Crystal record: BaScAu2 (P4/mmm)

BaScAu2 was built from BaCaAu2 (P4/mmm) by replacing Ca by Sc.

We optimised the atoms and lattice with plane-wave r2SCAN in our DFT code, keeping the symmetry. For comparison we relaxed it with the hybrid HSE06 (our DFT code).

Computing times, on virtual CPUs of a shared AMD EPYC server
Method | k-points | One run
r2SCAN (our DFT code) | 9×9×5 | 32 s on 1 CPU
MS-B86bl (VASP) | 9×9×5 | not given
LAK (VASP) | 9×9×5 | not given
HSE06 (our DFT code) | 7×7×4 | 53 s on 2 CPUs
HSE12s+SOC (our DFT code) | 7×7×4 | 1.7 min on 8 CPUs
One run is the wall time to compute the 4-atom cell from scratch, at fixed geometry with those k-points, plus any analysis of its bands, orbitals and charges, which differs between methods.

The plasma energy is the unscreened one, from the bands' slopes on the Fermi surface, which was sampled on a fine grid of its own, and not on the k-mesh. It is not the plasmon's energy, which is shifted by transitions between bands. Among metals that have been measured, Drude fits to optical data mostly come within 10% of such values for simple and noble metals. They are up to about 40% lower for transition metals and their compounds, and lower still for strongly correlated ones. The mean over directions is a root mean square. Spin-orbit coupling can matter with Au: in tests on metals with 5d elements, it lowered the plasma energy by 5% typically and 17% at most. The resistivity is only the part that phonons cause in a perfect, ordered crystal, by the Boltzmann equation with harmonic phonons and no thermal expansion. In tests, half of 74 compounds measured 1.1 to 2 times r2SCAN's value, or 1.2 to 2.1 times PBEsol's, in part from their defects. A quarter measured more, carbides often several times as much, and a few about a third less than was computed. Spin-orbit coupling is left out, and can matter with Au: in tests with Ta, W, Re, Ir and Pt, leaving it out put the resistivity 4 to 36% low. The mean over directions is the inverse of the mean conductivity, and is near a polycrystal's value. HSE06 tends to make a metal's bands too wide and its moments too large, so a GGA is often nearer to measurement.

Property | r2SCAN | HSE06
Formation energy (eV/atom) | −0.737 | −0.669
Volume per atom (Å³) | 24.49 | 24.65
Resistivity from phonons at 300 K (mean over directions), in μΩ cm | 43.3 | n/a
Drude plasma energy (mean over directions), in eV | 4.23 | n/a

It has no band gap in r2SCAN. It has none in HSE06 or HSE12s+SOC either.

At 0 K, r2SCAN finds no imaginary vibration in a supercell of 128 atoms.

data_BaScAu2
_symmetry_space_group_name_H-M 'P4/mmm'
_symmetry_Int_Tables_number 123
_cell_length_a 3.549
_cell_length_b 3.549
_cell_length_c 7.775
_cell_angle_alpha 90
_cell_angle_beta 90
_cell_angle_gamma 90
loop_
_atom_site_label
_atom_site_fract_x
_atom_site_fract_y
_atom_site_fract_z
Sc1 0 0 0.5
Ba1 0 0 0
Au1 0.5 0.5 0.3123